Crystal record: Zr2GaSb (Amm2)

The starting structure is that of ZrSi (Cmcm), with Si replaced by equal parts of Ga and Sb in one ordered arrangement.

Quantum ESPRESSO relaxed the cell in PBEsol, with GBRV 1.5 ultrasoft PBEsol pseudopotentials, cutoffs of 50 Ry for the orbitals and 400 Ry for the density, and Gaussian smearing of 0.1 eV. A copy was also relaxed with the machine-learned potential PET-OMAD-S.

Computing times, on virtual CPUs of a shared server
Method | k-points | One run
PBEsol (Quantum ESPRESSO) | 10×11×11 | 2.8 min on 8 CPUs
PET-OMAD-S | n/a | under 1 s on 1 CPU
One run is the wall time to compute the 4-atom cell from scratch, at fixed geometry with those k-points, plus any analysis of its bands, orbitals and charges, which differs between methods.

The density of states is a broadened average over interpolated bands, and can be 20% or more from the value at the Fermi level itself. The Fermi velocity is from interpolated bands, which at times puts it 10 to 20% too low.

Property | PBEsol | PET-OMAD-S
Formation energy (eV/atom) | −0.675 | −0.666
Volume per atom (Å³) | 20.39 | 20.48
Bulk modulus (GPa) | n/a | 105
Density of states at E_F (states/eV per atom) | 0.34 | n/a
Mean Fermi velocity (10⁵ m/s) | 4.0 | n/a

It has no band gap in PBEsol, and the states at the Fermi level are mainly Zr d.

At 0 K, PET-OMAD-S finds no imaginary vibration in a supercell of 64 atoms.

{"space_group": "Amm2 (No. 38)", "abc_angstrom": [4.01, 3.869, 10.515], "angles": [90, 90, 90], "sites": [["Ga", "2b", 0.5, 0, 0.096], ["Zr", "2a", 0, 0, 0.6394], ["Zr", "2b", 0.5, 0, 0.3486], ["Sb", "2a", 0, 0, 0.916]]}